Relaxed structures: Ag2Cu3AuSn2

Biaxial strain was applied to Ag2Cu3AuSn2 in the (001) plane. Positive strain is tensile. Indices refer to the conventional cell of the ordered crystal (Pm). The atoms and the rest of the lattice relaxed, so that the only stress is the imposed one.

Ag2Cu3AuSn2 (Pm), -1% biaxial strain in the (001) plane, relaxed in LDA (VASP):
{"group": "Pm", "cell": {"a": 4.902, "b": 4.413, "c": 5.757, "beta": 90.5}, "sites": [["Ag", "1a", 0.688, 0, 0.5032], ["Ag", "1b", 0.8558, 0.5, 0.7669], ["Au", "1a", 0.152, 0, 0.2329], ["Cu", "1a", 0.1747, 0, 0.7555], ["Cu", "1b", 0.3286, 0.5, 0.9995], ["Cu", "1b", 0.8273, 0.5, 0.241], ["Sn", "1a", 0.6498, 0, 0.0001], ["Sn", "1b", 0.3238, 0.5, 0.5008]]}

Ag2Cu3AuSn2 (Pm), -0.5% biaxial strain in the (001) plane, relaxed in LDA (VASP):
{"group": "Pm", "cell": {"a": 4.926, "b": 4.435, "c": 5.71, "beta": 90.49}, "sites": [["Ag", "1a", 0.6875, 0, 0.5035], ["Ag", "1b", 0.8564, 0.5, 0.7666], ["Au", "1a", 0.1513, 0, 0.2335], ["Cu", "1a", 0.1743, 0, 0.7536], ["Cu", "1b", 0.3281, 0.5, 0.9998], ["Cu", "1b", 0.8279, 0.5, 0.2423], ["Sn", "1a", 0.6489, 0, 0.0003], ["Sn", "1b", 0.3256, 0.5, 0.5004]]}

Ag2Cu3AuSn2 (Pm), +0.5% biaxial strain in the (001) plane, relaxed in LDA (VASP):
{"group": "Pm", "cell": {"a": 4.976, "b": 4.48, "c": 5.634, "beta": 90.51}, "sites": [["Ag", "1a", 0.6878, 0, 0.5036], ["Ag", "1b", 0.8572, 0.5, 0.7656], ["Au", "1a", 0.1506, 0, 0.2343], ["Cu", "1a", 0.1735, 0, 0.7509], ["Cu", "1b", 0.3259, 0.5, 0.0006], ["Cu", "1b", 0.8291, 0.5, 0.2438], ["Sn", "1a", 0.6473, 0, 0.0006], ["Sn", "1b", 0.3286, 0.5, 0.5005]]}

Ag2Cu3AuSn2 (Pm), +1% biaxial strain in the (001) plane, relaxed in LDA (VASP):
{"group": "Pm", "cell": {"a": 5.001, "b": 4.502, "c": 5.602, "beta": 90.46}, "sites": [["Ag", "1a", 0.6882, 0, 0.5039], ["Ag", "1b", 0.8574, 0.5, 0.7651], ["Au", "1a", 0.1503, 0, 0.2346], ["Cu", "1a", 0.1734, 0, 0.7497], ["Cu", "1b", 0.3242, 0.5, 0.0007], ["Cu", "1b", 0.8298, 0.5, 0.2447], ["Sn", "1a", 0.6465, 0, 0.001], ["Sn", "1b", 0.3302, 0.5, 0.5004]]}

Ag2Cu3AuSn2 (Pm), +1% biaxial strain in the (001) plane, other dimensions held, relaxed in LDA (VASP):
{"group": "Pm", "cell": {"a": 5.001, "b": 4.502, "c": 5.669, "beta": 90.49}, "sites": [["Ag", "1a", 0.6893, 0, 0.504], ["Ag", "1b", 0.8572, 0.5, 0.7656], ["Au", "1a", 0.1503, 0, 0.234], ["Cu", "1a", 0.1735, 0, 0.7513], ["Cu", "1b", 0.3239, 0.5, 0.0006], ["Cu", "1b", 0.8303, 0.5, 0.2433], ["Sn", "1a", 0.6467, 0, 0.0009], ["Sn", "1b", 0.3288, 0.5, 0.5003]]}
